Relaxed structures: CoMoAs2

Films of CoMoAs2 with (10-10) faces were cut to different thicknesses. Each has the bulk's composition, and bare surfaces. Indices refer to the conventional cell of the ordered crystal (P63/mmc). The in-plane lattice was held at the bulk's, and all atoms relaxed.

The (10-10) surface of CoMoAs2 (P63/mmc), 5.9 Å film, relaxed in r2SCAN:
16
Lattice="3.4434 0 0 0 11.5434 0 0 0 17.937" pbc="T T F"
As 0 1.314 6.604
As 0 4.458 6.604
Mo 1.722 8.658 7.587
Co 1.722 0.172 7.768
Mo 1.722 2.886 7.773
Co 1.722 5.6 7.768
As 0 7.006 8.17
As 0 10.309 8.17
As 1.722 1.235 9.767
As 1.722 4.537 9.767
Co 0 5.943 10.169
Mo 0 8.658 10.164
Co 0 11.372 10.169
Mo 0 2.886 10.35
As 1.722 7.085 11.333
As 1.722 10.23 11.333

The (10-10) surface of CoMoAs2 (P63/mmc), 5.9 Å film, relaxed in PBEsol:
16
Lattice="3.4209 0 0 0 11.4645 0 0 0 17.937" pbc="T T F"
As 0 1.295 6.51
As 0 4.437 6.51
Co 1.71 0.087 7.571
Co 1.71 5.645 7.571
Mo 1.71 2.866 7.658
Mo 1.71 8.598 7.807
As 0 6.898 8.337
As 0 10.299 8.337
As 1.71 1.166 9.6
As 1.71 4.567 9.6
Mo 0 2.866 10.13
Mo 0 8.598 10.279
Co 0 5.819 10.366
Co 0 11.378 10.366
As 1.71 7.027 11.427
As 1.71 10.169 11.427

The (10-10) surface of CoMoAs2 (P63/mmc), 8.9 Å film, relaxed in r2SCAN:
24
Lattice="3.4434 0 0 0 11.5434 0 0 0 20.8992" pbc="T T F"
As 0 1.354 6.426
As 0 4.418 6.426
Co 1.722 0.1 7.538
Co 1.722 5.671 7.538
Mo 1.722 2.886 7.572
Mo 1.722 8.658 7.849
As 0 6.921 8.343
As 0 10.394 8.343
As 1.722 1.265 9.506
As 1.722 4.507 9.506
Mo 0 8.658 10.314
Co 0 0 10.45
Co 0 5.772 10.45
Mo 0 2.886 10.585
As 1.722 7.036 11.393
As 1.722 10.279 11.393
As 0 1.149 12.556
As 0 4.622 12.556
Mo 1.722 2.886 13.05
Mo 1.722 8.658 13.327
Co 1.722 5.872 13.362
Co 1.722 11.443 13.362
As 0 7.125 14.474
As 0 10.19 14.474

The (10-10) surface of CoMoAs2 (P63/mmc), 8.9 Å film, relaxed in PBEsol:
24
Lattice="3.4209 0 0 0 11.4645 0 0 0 20.8992" pbc="T T F"
As 0 1.355 6.443
As 0 4.377 6.443
Co 1.71 0.092 7.531
Co 1.71 5.64 7.531
Mo 1.71 2.866 7.602
Mo 1.71 8.598 7.879
As 0 6.862 8.361
As 0 10.335 8.361
As 1.71 1.243 9.506
As 1.71 4.489 9.506
Mo 0 8.598 10.315
Co 0 0 10.45
Co 0 5.732 10.45
Mo 0 2.866 10.585
As 1.71 6.976 11.393
As 1.71 10.221 11.393
As 0 1.13 12.538
As 0 4.603 12.538
Mo 1.71 2.866 13.02
Mo 1.71 8.598 13.297
Co 1.71 5.824 13.368
Co 1.71 11.373 13.368
As 0 7.088 14.456
As 0 10.109 14.456

The (10-10) surface of CoMoAs2 (P63/mmc), 11.8 Å film, relaxed in r2SCAN:
32
Lattice="3.4434 0 0 0 11.5434 0 0 0 23.8614" pbc="T T F"
As 0 1.333 6.427
As 0 4.438 6.427
Co 1.722 0.088 7.528
Co 1.722 5.684 7.528
Mo 1.722 2.886 7.56
Mo 1.722 8.658 7.832
As 0 6.942 8.353
As 0 10.373 8.353
As 1.722 1.259 9.478
As 1.722 4.513 9.478
Co 0 0.009 10.434
Co 0 5.763 10.434
Mo 0 8.658 10.367
Mo 0 2.886 10.462
As 1.722 7.037 11.41
As 1.722 10.278 11.41
As 0 1.265 12.451
As 0 4.507 12.451
Co 1.722 5.781 13.427
Mo 1.722 8.658 13.4
Co 1.722 11.534 13.427
Mo 1.722 2.886 13.495
As 0 7.031 14.383
As 0 10.284 14.383
As 1.722 1.17 15.508
As 1.722 4.601 15.508
Mo 0 2.886 16.03
Co 0 5.859 16.333
Mo 0 8.658 16.301
Co 0 11.456 16.333
As 1.722 7.105 17.434
As 1.722 10.21 17.434

The (10-10) surface of CoMoAs2 (P63/mmc), 11.8 Å film, relaxed in PBEsol:
32
Lattice="3.4209 0 0 0 11.4645 0 0 0 23.8614" pbc="T T F"
As 0 1.336 6.455
As 0 4.396 6.455
Co 1.71 0.08 7.536
Co 1.71 5.652 7.536
Mo 1.71 2.866 7.602
Mo 1.71 8.598 7.869
As 0 6.882 8.38
As 0 10.315 8.38
As 1.71 1.238 9.491
As 1.71 4.495 9.491
Co 0 0.007 10.45
Co 0 5.726 10.45
Mo 0 8.598 10.372
Mo 0 2.866 10.473
As 1.71 6.984 11.415
As 1.71 10.212 11.415
As 0 1.252 12.447
As 0 4.48 12.447
Co 1.71 5.739 13.412
Mo 1.71 8.598 13.388
Co 1.71 11.458 13.412
Mo 1.71 2.866 13.489
As 0 6.97 14.37
As 0 10.227 14.37
As 1.71 1.15 15.482
As 1.71 4.583 15.482
Mo 0 2.866 15.993
Co 0 5.812 16.326
Mo 0 8.598 16.26
Co 0 11.385 16.326
As 1.71 7.069 17.406
As 1.71 10.128 17.406

The (10-10) surface of CoMoAs2 (P63/mmc), 14.8 Å film, relaxed in r2SCAN:
40
Lattice="3.4434 0 0 0 11.5434 0 0 0 26.8235" pbc="T T F"
As 0 1.333 6.41
As 0 4.439 6.41
Co 1.722 0.082 7.506
Co 1.722 5.69 7.506
Mo 1.722 2.886 7.55
Mo 1.722 8.658 7.833
As 0 6.937 8.345
As 0 10.378 8.345
As 1.722 1.247 9.458
As 1.722 4.524 9.458
Co 0 0.005 10.429
Co 0 5.767 10.429
Mo 0 8.658 10.358
Mo 0 2.886 10.453
As 1.722 7.049 11.41
As 1.722 10.266 11.41
As 0 1.261 12.421
As 0 4.511 12.421
Co 1.722 0 13.412
Mo 1.722 2.886 13.399
Co 1.722 5.772 13.412
Mo 1.722 8.658 13.425
As 0 7.032 14.402
As 0 10.283 14.402
As 1.722 1.277 15.413
As 1.722 4.494 15.413
Co 0 5.777 16.394
Mo 0 8.658 16.371
Co 0 11.538 16.394
Mo 0 2.886 16.466
As 1.722 7.019 17.365
As 1.722 10.296 17.365
As 0 1.165 18.479
As 0 4.606 18.479
Mo 1.722 2.886 18.991
Co 1.722 5.853 19.318
Mo 1.722 8.658 19.273
Co 1.722 11.462 19.318
As 0 7.104 20.414
As 0 10.211 20.414

The (10-10) surface of CoMoAs2 (P63/mmc), 14.8 Å film, relaxed in PBEsol:
40
Lattice="3.4209 0 0 0 11.4645 0 0 0 26.8235" pbc="T T F"
As 0 1.335 6.448
As 0 4.398 6.448
Co 1.71 0.073 7.524
Co 1.71 5.659 7.524
Mo 1.71 2.866 7.601
Mo 1.71 8.598 7.879
As 0 6.878 8.382
As 0 10.319 8.382
As 1.71 1.227 9.482
As 1.71 4.506 9.482
Mo 0 8.598 10.373
Co 0 0.002 10.455
Mo 0 2.866 10.475
Co 0 5.73 10.455
As 1.71 6.996 11.424
As 1.71 10.201 11.424
As 0 1.246 12.428
As 0 4.486 12.428
Co 1.71 0 13.412
Mo 1.71 2.866 13.401
Co 1.71 5.732 13.412
Mo 1.71 8.598 13.423
As 0 6.978 14.395
As 0 10.218 14.395
As 1.71 1.264 15.4
As 1.71 4.469 15.4
Mo 0 8.598 16.349
Co 0 5.734 16.369
Co 0 11.463 16.369
Mo 0 2.866 16.451
As 1.71 6.959 17.342
As 1.71 10.238 17.342
As 0 1.145 18.442
As 0 4.587 18.442
Mo 1.71 2.866 18.945
Mo 1.71 8.598 19.222
Co 1.71 5.805 19.3
Co 1.71 11.391 19.3
As 0 7.067 20.376
As 0 10.13 20.376
